TaFe2P2 (P-3m1)

This crystal was modelled from TaNi2P2 (P-3m1) by replacing Ni by Fe.

r2SCAN: meta-GGA DFT (VASP), gave the structure
HSE06: hybrid DFT (VASP), at the r2SCAN geometry
PBEsol: plane-wave DFT (VASP), relaxed for itself

Computing times, on virtual CPUs of a shared AMD EPYC server
Method | k-points | One run
r2SCAN (VASP) | 13×13×7 | not given
r2SCAN (GPAW) | 13×13×7 | 2.5 min on 8 CPUs
PBEsol (VASP) | 13×13×7 | not given
rSCAN (VASP) | 13×13×7 | not given
HSE06 (VASP) | 10×10×6 | not given
RPA@r2SCAN (VASP) | n/a | not given
PBEsol+DMFT (w2dynamics) | 16×16×8 | not given
One run is the wall time to compute the 5-atom cell from scratch, at fixed geometry with those k-points, plus any analysis of its bands, orbitals and charges, which differs between methods. HSE06 (VASP) takes its exact exchange from every second k-point along each axis. The RPA's time for a cell covers about twenty starts of its program, on the primitive cell and several k-meshes, which count as one run. DMFT's k-points and times are for primitive cells, which can have fewer atoms, and one run covers its bands and all the iterations of its loop.

The properties listed below are for a state with no moment on Fe. The formation energy's elemental references include orthorhombic P. HSE06 tends to make a metal's bands too wide and its moments too large, so a GGA is often nearer to measurement. The density of states is a broadened average over interpolated bands, and can be 20% or more from the value at the Fermi level itself.

data_TaFe2P2
_symmetry_space_group_name_H-M 'P-3m1'
_symmetry_Int_Tables_number 164
_cell_length_a 3.586
_cell_length_b 3.586
_cell_length_c 5.862
_cell_angle_alpha 90
_cell_angle_beta 90
_cell_angle_gamma 120
loop_
_atom_site_label
_atom_site_fract_x
_atom_site_fract_y
_atom_site_fract_z
P1 0.6667 0.3333 0.2678
Fe1 0.3333 0.6667 0.3557
Ta1 0 0 0

Property | Method and value
Formation energy (eV/atom) | r2SCAN gives −0.447, PBEsol gives −0.688
Volume per atom (Å³) | r2SCAN gives 13.05, PBEsol gives 12.94
Density of states at E_F (states/eV per atom) | r2SCAN gives 0.89, HSE06 gives 0.51, PBEsol gives 0.97
Highest phonon at Γ (cm⁻¹) | PBEsol gives 474

It has no band gap in r2SCAN, and the states at the Fermi level are mainly Fe d and Ta d. It has none in HSE06 either. Dynamical mean-field theory (PBEsol+DMFT in w2dynamics; U = 6.6 eV and J = 0.82 eV on Fe d; a static U of 2 eV on P p) describes the paramagnet at 600 K. Such results depend on U and J, and some true Mott insulators stay metals. The paramagnet is a Fermi liquid. It has a mass enhancement of 1.3 and no large unscreened d moment.

At 0 K, PBEsol finds no imaginary vibration at the zone centre, though the machine-learned potential SevenNet-l3i5 finds it unstable, with imaginary vibration at the zone centre (down to 90i cm⁻¹). The RPA's numerical error is about 5 meV per atom in a crystal with a clear gap and 15 in one without, or at times three times that, so it doesn't resolve smaller differences. Its formation energies count from magnetic elements whose own energies can be 0.1 to 0.2 eV per atom off. In RPA@r2SCAN (VASP), at the r2SCAN geometry, this crystal's formation energy from the elements is −0.478 eV/atom.